Crystal record: HgMg7S6Se2 (P3m1)

This crystal was derived from HgZn7S6Se2 (P3m1; itself made from ZnS by substitution) by replacing Zn by Mg.

How was it computed?
We optimised the atoms and lattice with plane-wave r2SCAN in VASP, keeping the symmetry. We then ran the hybrid HSE06 (VASP) on the result.

Computing times, on virtual CPUs of a shared AMD EPYC server
Method | k-points | One run
r2SCAN (VASP) | 7×7×1 | 4.8 min on 2 CPUs
r2SCAN-L (VASP) | 7×7×1 | 8.6 min on 2 CPUs
SOGGA11-X (VASP) | 4×4×1 | 4.2 min on 6 CPUs
HSE06 (VASP) | 4×4×1 | 3.6 min on 6 CPUs
One run is the wall time to compute the 16-atom cell from scratch, at fixed geometry with those k-points, plus any analysis of its bands, orbitals and charges, which differs between methods.

Spin-orbit coupling is left out of the properties listed below, though the crystal holds Hg. The formation energy's elemental references include the S8 molecule. Optical values are for the mean permittivity over polarisations, from direct transitions, broadened by 0.1 eV or more, and lack excitons, local fields and phonons. They have a k-mesh of their own (10×10×2), which can leave them a few per cent off. For HSE06 they come from the transitions of r2SCAN, all moved by the difference between the direct gaps, which can jump by a few tenths of an eV where that gap changes its k-point or its bands. The onset of absorption is not the band gap. In tests on known crystals, it was typically 23% too low in PBEsol and 8% too low in r2SCAN, but 9% too high with the hybrid HSE06.

Where are the atoms?
The crystal is trigonal, P3m1 (No. 156), with a = 4.073 Å, c = 26.598 Å. Its sites are S 1c (2/3, 1/3, 0.9735), 1b (1/3, 2/3, 0.2154), 1c (2/3, 1/3, 0.3362), 1b (1/3, 2/3, 0.4695), 1c (2/3, 1/3, 0.7210), 1a (0, 0, 0.0944); Mg 1b (1/3, 2/3, 0.7499), 1b (1/3, 2/3, 0.1234), 1a (0, 0, 0.0024), 1c (2/3, 1/3, 0.8814), 1c (2/3, 1/3, 0.2442), 1a (0, 0, 0.4968), 1c (2/3, 1/3, 0.6289); Se 1a (0, 0, 0.5935), 1b (1/3, 2/3, 0.8464); Hg 1b (1/3, 2/3, 0.3734).

What does the calculation predict?
Band gap (eV): r2SCAN gives 1.79, HSE06 gives 2.39
Formation energy (eV/atom): r2SCAN gives −1.416
Volume per atom (Å³): r2SCAN gives 23.88
Onset of strong absorption (10 per μm), in eV: r2SCAN gives 3.75, HSE06 gives 4.30

In r2SCAN the gap is direct; the valence edge is mainly S p and Hg d; the conduction edge is mainly Hg s, S s and S p. SOGGA11-X typically makes a semiconductor's gap 1.6 eV too wide. The hybrid SOGGA11-X in the program VASP disagrees on the band gap, giving 4.28 eV.

What is known of its stability?
At 0 K, the machine-learned potential PET-OMat-S finds no imaginary vibration in a supercell of 64 atoms.